Relaxed structures: HfS2

The amount of Cl in HfS2 was varied, by putting it in place of one S atom in cells of 27, 12 and 6 atoms. In each cell the atoms and the lattice relaxed.

Cl substituting for S in HfS2 (P-3m1), 5.56% Cl, relaxed in PBE+D3(BJ):
{"group": "R3m", "cell": {"a": 10.781, "c": 17.406}, "sites": [["Cl", "3a", 0, 0, 0.1371], ["Hf", "9b", 0.1006, 0.5503, 0.8933], ["Hf", "9b", 0.1101, 0.5551, 0.2194], ["Hf", "9b", 0.1109, 0.2218, 0.889], ["S", "3a", 0, 0, 0.4697], ["S", "3a", 0, 0, 0.8044], ["S", "9b", 0.2182, 0.1091, 0.6406], ["S", "9b", 0.2203, 0.1101, 0.3059], ["S", "9b", 0.2216, 0.4432, 0.6392], ["S", "18c", 0.0009, 0.3312, 0.1377]]}

Cl substituting for S in HfS2 (P-3m1), 12.5% Cl, relaxed in PBE+D3(BJ):
12
Lattice="-3.5795 0.005 5.8356 3.5795 0.005 5.8356 3.5795 6.1987 0.0054" pbc="T T T"
Cl -1.79 1.041 4.296
S 1.79 1.025 4.359
S -0.011 4.145 4.36
S 3.591 4.145 4.36
Hf 1.79 3.105 5.831
Hf 5.369 3.167 5.866
Hf 3.634 6.172 5.872
Hf 7.105 6.172 5.872
S -0.019 2.063 7.291
S 3.598 2.063 7.291
S 1.79 5.189 7.294
S 5.369 5.165 7.372

Cl substituting for S in HfS2 (P-3m1), 25% Cl, relaxed in PBE+D3(BJ):
6
Lattice="1.7766 3.0772 0 -3.5532 0 0 0 0 11.7194" pbc="T T T"
S 0 2.051 1.465
Cl -1.777 1.026 4.317
Hf 0 0 5.954
S 0 2.051 7.387
S -1.777 1.026 10.208
Hf 0 0 11.688
